Relaxed structures: Mg2NH

In Mg2NH, every N atom was replaced by P or As. Each began in the structure of Mg2NH, and the atoms and the lattice relaxed within its symmetry.

Mg2NH (R-3m), relaxed in HSE06 (our DFT code):
{"group": "R-3m", "cell": {"a": 3.164, "c": 15.26}, "sites": [["H", "3b", 0, 0, 0.5], ["Mg", "6c", 0, 0, 0.2665], ["N", "3a", 0, 0, 0]]}

Mg2PH (R-3m), unstable to distortion according to a learned potential, relaxed in r2SCAN (our DFT code) (doubtful):
{"group": "R-3m", "cell": {"a": 4.023, "c": 12.531}, "sites": [["H", "3b", 0, 0, 0.5], ["Mg", "6c", 0, 0, 0.2429], ["P", "3a", 0, 0, 0]]}

Mg2PH (R-3m), unstable to distortion according to a learned potential, relaxed in PBEsol (VASP):
{"group": "R-3m", "cell": {"a": 4.088, "c": 11.897}, "sites": [["H", "3b", 0, 0, 0.5], ["Mg", "6c", 0, 0, 0.2415], ["P", "3a", 0, 0, 0]]}

Mg2PH (R-3m), unstable to distortion according to a learned potential, relaxed in LDA (our DFT code):
{"group": "R-3m", "cell": {"a": 4.042, "c": 11.813}, "sites": [["H", "3b", 0, 0, 0.5], ["Mg", "6c", 0, 0, 0.2412], ["P", "3a", 0, 0, 0]]}

Mg2PH (R-3m), unstable to distortion according to a learned potential, relaxed in HSE06 (our DFT code):
{"group": "R-3m", "cell": {"a": 4.096, "c": 11.916}, "sites": [["H", "3b", 0, 0, 0.5], ["Mg", "6c", 0, 0, 0.2422], ["P", "3a", 0, 0, 0]]}

Mg2AsH (R-3m), unstable to distortion according to a learned potential, relaxed in r2SCAN (our DFT code):
{"group": "R-3m", "cell": {"a": 4.169, "c": 12.449}, "sites": [["As", "3a", 0, 0, 0], ["H", "3b", 0, 0, 0.5], ["Mg", "6c", 0, 0, 0.2403]]}

Mg2AsH (R-3m), unstable to distortion according to a learned potential, relaxed in PBEsol (VASP):
{"group": "R-3m", "cell": {"a": 4.198, "c": 12.195}, "sites": [["As", "3a", 0, 0, 0], ["H", "3b", 0, 0, 0.5], ["Mg", "6c", 0, 0, 0.2397]]}

Mg2AsH (R-3m), unstable to distortion according to a learned potential, relaxed in LDA (our DFT code):
{"group": "R-3m", "cell": {"a": 4.146, "c": 12.091}, "sites": [["As", "3a", 0, 0, 0], ["H", "3b", 0, 0, 0.5], ["Mg", "6c", 0, 0, 0.2394]]}

Mg2AsH (R-3m), unstable to distortion according to a learned potential, relaxed in HSE06 (our DFT code):
{"group": "R-3m", "cell": {"a": 4.221, "c": 12.101}, "sites": [["As", "3a", 0, 0, 0], ["H", "3b", 0, 0, 0.5], ["Mg", "6c", 0, 0, 0.2405]]}
